Mg3NbAu4 (P4/mmm)

Mg3NbAu4 was built from Mg3HfAu4 (P4/mmm) by replacing Hf by Nb.

r2SCAN: meta-GGA DFT (our DFT code), gave the structure
HSE06: hybrid DFT (our DFT code), relaxed for itself
PBEsol: plane-wave DFT (our DFT code), relaxed for itself
MACE-MPA-0: machine-learned potential, relaxed for itself

Computing times, on virtual CPUs of a shared AMD EPYC server
Method | k-points | One run
r2SCAN (our DFT code) | 11×11×3 | 46 s on 1 CPU
PBEsol (our DFT code) | 11×11×3 | 35 s on 1 CPU
SCAN (VASP) | 11×11×3 | not given
OFR2 (VASP) | 11×11×3 | not given
HSE06 (our DFT code) | 9×9×3 | 40 s on 6 CPUs
MACE-MPA-0 | n/a | under 1 s on 1 CPU
One run is the wall time to compute the 8-atom cell from scratch, at fixed geometry with those k-points, plus any analysis of its bands, orbitals and charges, which differs between methods.

HSE06 tends to make a metal's bands too wide and its moments too large, so a GGA is often nearer to measurement. The density of states is a broadened average over interpolated bands, and can be 20% or more from the value at the Fermi level itself.

The crystal is tetragonal (P4/mmm). Its primitive cell in extended XYZ format, in Å:
8
Lattice="3.1089 0 0 0 3.1089 0 0 0 14.3988" pbc="T T T"
Mg 0 0 0
Mg 0 0 3.547
Mg 0 0 10.851
Nb 0 0 7.199
Au 1.554 1.554 1.768
Au 1.554 1.554 12.631
Au 1.554 1.554 5.319
Au 1.554 1.554 9.08

Property | r2SCAN | HSE06 | PBEsol | MACE-MPA-0
Formation energy (eV/atom) | −0.456 | −0.430 | −0.452 | −0.442
Volume per atom (Å³) | 17.40 | 17.49 | 17.14 | 17.80
Bulk modulus (GPa) | 111 | 106 | 113 | 92
Density of states at E_F (states/eV per atom) | 0.39 | 0.36 | 0.41 | n/a
Shear modulus (GPa) | 44 | n/a | n/a | 31
Debye temperature from elasticity (K) | 254 | n/a | n/a | 215
Highest phonon at Γ (cm⁻¹) | n/a | 261 | 264 | 252

It has no band gap in r2SCAN. It has none in HSE06 either. SCAN in the program VASP disagrees on the formation energy, giving −0.621 eV/atom.

At 0 K, PBEsol finds no imaginary vibration at the zone centre.